Relaxed structures: ScFeGa5

In ScFeGa5, every Sc atom was replaced by La or Hf. Each began in the structure of ScFeGa5, and the atoms and the lattice relaxed within its symmetry.

ScFeGa5 (P4/mmm), relaxed in vdW-DF-cx (VASP):
{"group": "P4/mmm", "cell": {"a": 4.081, "c": 6.6}, "sites": [["Fe", "1b", 0, 0, 0.5], ["Ga", "1c", 0.5, 0.5, 0], ["Ga", "4i", 0, 0.5, 0.3041], ["Sc", "1a", 0, 0, 0]]}

ScFeGa5 (P4/mmm), relaxed in r2SCAN+rVV10 (our DFT code):
{"group": "P4/mmm", "cell": {"a": 4.093, "c": 6.561}, "sites": [["Fe", "1b", 0, 0, 0.5], ["Ga", "1c", 0.5, 0.5, 0], ["Ga", "4i", 0, 0.5, 0.3051], ["Sc", "1a", 0, 0, 0]]}

ScFeGa5 (P4/mmm), relaxed in TM (VASP):
{"group": "P4/mmm", "cell": {"a": 4.045, "c": 6.666}, "sites": [["Fe", "1b", 0, 0, 0.5], ["Ga", "1c", 0.5, 0.5, 0], ["Ga", "4i", 0, 0.5, 0.3051], ["Sc", "1a", 0, 0, 0]]}

LaFeGa5 (P4/mmm), not the ground state, relaxed in vdW-DF-cx (VASP) (doubtful):
{"group": "P4/mmm", "cell": {"a": 4.283, "c": 6.981}, "sites": [["Fe", "1b", 0, 0, 0.5], ["Ga", "1c", 0.5, 0.5, 0], ["Ga", "4i", 0, 0.5, 0.3194], ["La", "1a", 0, 0, 0]]}

LaFeGa5 (P4/mmm), not the ground state, relaxed in r2SCAN+rVV10 (our DFT code) (doubtful):
{"group": "P4/mmm", "cell": {"a": 4.292, "c": 6.994}, "sites": [["Fe", "1b", 0, 0, 0.5], ["Ga", "1c", 0.5, 0.5, 0], ["Ga", "4i", 0, 0.5, 0.3213], ["La", "1a", 0, 0, 0]]}

LaFeGa5 (P4/mmm), not the ground state, relaxed in TM (VASP) (doubtful):
{"group": "P4/mmm", "cell": {"a": 4.266, "c": 6.963}, "sites": [["Fe", "1b", 0, 0, 0.5], ["Ga", "1c", 0.5, 0.5, 0], ["Ga", "4i", 0, 0.5, 0.3193], ["La", "1a", 0, 0, 0]]}

HfFeGa5 (P4/mmm), relaxed in PBEsol (our DFT code):
{"group": "P4/mmm", "cell": {"a": 4.058, "c": 6.602}, "sites": [["Fe", "1b", 0, 0, 0.5], ["Ga", "1c", 0.5, 0.5, 0], ["Ga", "4i", 0, 0.5, 0.3058], ["Hf", "1a", 0, 0, 0]]}

HfFeGa5 (P4/mmm), relaxed in vdW-DF-cx (VASP):
{"group": "P4/mmm", "cell": {"a": 4.06, "c": 6.616}, "sites": [["Fe", "1b", 0, 0, 0.5], ["Ga", "1c", 0.5, 0.5, 0], ["Ga", "4i", 0, 0.5, 0.3058], ["Hf", "1a", 0, 0, 0]]}

HfFeGa5 (P4/mmm), relaxed in r2SCAN+rVV10 (our DFT code):
{"group": "P4/mmm", "cell": {"a": 4.059, "c": 6.604}, "sites": [["Fe", "1b", 0, 0, 0.5], ["Ga", "1c", 0.5, 0.5, 0], ["Ga", "4i", 0, 0.5, 0.3065], ["Hf", "1a", 0, 0, 0]]}

HfFeGa5 (P4/mmm), relaxed in TM (VASP):
{"group": "P4/mmm", "cell": {"a": 4.03, "c": 6.665}, "sites": [["Fe", "1b", 0, 0, 0.5], ["Ga", "1c", 0.5, 0.5, 0], ["Ga", "4i", 0, 0.5, 0.3054], ["Hf", "1a", 0, 0, 0]]}

HfFeGa5 (P4/mmm), relaxed in HSE06 (our DFT code):
{"group": "P4/mmm", "cell": {"a": 4.064, "c": 6.69}, "sites": [["Fe", "1b", 0, 0, 0.5], ["Ga", "1c", 0.5, 0.5, 0], ["Ga", "4i", 0, 0.5, 0.3087], ["Hf", "1a", 0, 0, 0]]}

LaFeGa5 (P4/mmm), held on the lattice of ScFeGa5, relaxed in r2SCAN (our DFT code):
{"group": "P4/mmm", "cell": {"a": 4.109, "c": 6.58}, "sites": [["Fe", "1b", 0, 0, 0.5], ["Ga", "1c", 0.5, 0.5, 0], ["Ga", "4i", 0, 0.5, 0.3156], ["La", "1a", 0, 0, 0]]}

LaFeGa5 (P4/mmm), held on the lattice of ScFeGa5, relaxed in PBEsol (our DFT code):
{"group": "P4/mmm", "cell": {"a": 4.078, "c": 6.581}, "sites": [["Fe", "1b", 0, 0, 0.5], ["Ga", "1c", 0.5, 0.5, 0], ["Ga", "4i", 0, 0.5, 0.3142], ["La", "1a", 0, 0, 0]]}

LaFeGa5 (P4/mmm), held on the lattice of ScFeGa5, relaxed in vdW-DF-cx (VASP):
{"group": "P4/mmm", "cell": {"a": 4.081, "c": 6.6}, "sites": [["Fe", "1b", 0, 0, 0.5], ["Ga", "1c", 0.5, 0.5, 0], ["Ga", "4i", 0, 0.5, 0.3143], ["La", "1a", 0, 0, 0]]}

LaFeGa5 (P4/mmm), held on the lattice of ScFeGa5, relaxed in r2SCAN+rVV10 (our DFT code):
{"group": "P4/mmm", "cell": {"a": 4.093, "c": 6.561}, "sites": [["Fe", "1b", 0, 0, 0.5], ["Ga", "1c", 0.5, 0.5, 0], ["Ga", "4i", 0, 0.5, 0.3153], ["La", "1a", 0, 0, 0]]}

LaFeGa5 (P4/mmm), held on the lattice of ScFeGa5, relaxed in TM (VASP):
{"group": "P4/mmm", "cell": {"a": 4.046, "c": 6.669}, "sites": [["Fe", "1b", 0, 0, 0.5], ["Ga", "1c", 0.5, 0.5, 0], ["Ga", "4i", 0, 0.5, 0.3159], ["La", "1a", 0, 0, 0]]}

LaFeGa5 (P4/mmm), held on the lattice of ScFeGa5, relaxed in HSE06 (our DFT code):
{"group": "P4/mmm", "cell": {"a": 4.097, "c": 6.646}, "sites": [["Fe", "1b", 0, 0, 0.5], ["Ga", "1c", 0.5, 0.5, 0], ["Ga", "4i", 0, 0.5, 0.3163], ["La", "1a", 0, 0, 0]]}
